Computed properties of PdTe2Se3 (Pm)

PdTe2Se3 was built from PdTe5 (P2/m) by replacing 60% of the Te by Se in an ordered pattern.

How was it computed?
Our DFT code relaxed the cell in r2SCAN, with our DFT code's soft PAW datasets, plane waves to 500 eV, Gaussian smearing of 0.1 eV. A copy was also relaxed with the hybrid HSE06 (our DFT code), PBEsol (our DFT code) and the hybrid HISS+SOC (our DFT code).

Computing times, on virtual CPUs of a shared AMD EPYC server
Method | k-points | One run
r2SCAN (our DFT code) | 7×9×5 | 2.5 min on 1 CPU
r2SCAN (VASP) | 7×9×5 | not given
PBEsol (our DFT code) | 7×9×5 | 72 s on 1 CPU
SCAN (VASP) | 7×9×5 | not given
v2-sregTM (VASP) | 7×9×5 | not given
HSE06 (our DFT code) | 6×7×4 | 1.8 min on 4 CPUs
HISS+SOC (our DFT code) | 6×7×4 | 5.3 min on 16 CPUs
One run is the wall time to compute the 6-atom cell from scratch, at fixed geometry with those k-points, plus any analysis of its bands, orbitals and charges, which differs between methods.

HSE06 tends to make a metal's bands too wide and its moments too large, so a GGA is often nearer to measurement. HISS+SOC tends to make a metal's bands too wide and its moments too large, so a GGA is often nearer to measurement. HISS is a doubly range-separated hybrid on PBE, with exact exchange only at middle range. The density of states is a broadened average over interpolated bands, and can be 20% or more from the value at the Fermi level itself.

Where are the atoms?
The crystal is monoclinic (Pm). Its primitive cell in POSCAR format:
PdTe2Se3
1.0
4.943 0 0.0674
0 3.9539 0
0.0337 0 7.869
Pd Te Se
1 2 3
Direct
0.9988 0 0.0045
0.9941 0.5 0.4937
0.3183 0.5 0.884
0.2312 0 0.2909
0.763 0 0.7179
0.6945 0.5 0.109

What is known of its stability?
At 0 K, r2SCAN finds no imaginary vibration at the zone centre.

What does the calculation predict?
Property | Method and value
Formation energy (eV/atom) | r2SCAN gives −0.156, HSE06 gives −0.144, PBEsol gives −0.190
Volume per atom (Å³) | r2SCAN gives 25.63, HSE06 gives 25.21, PBEsol gives 24.11, HISS+SOC gives 25.21
Bulk modulus (GPa) | PBEsol gives 47
Density of states within 0.4 eV of E_F (states/eV per atom) | r2SCAN gives 0.35, HSE06 gives 0.22, PBEsol gives 0.39, HISS+SOC gives 0.18
Shear modulus (GPa) | PBEsol gives 21
Debye temperature from elasticity (K) | PBEsol gives 203

It has no band gap in r2SCAN, and the states at the Fermi level are mainly Se p and Te p. It has none in HSE06 or HISS+SOC either.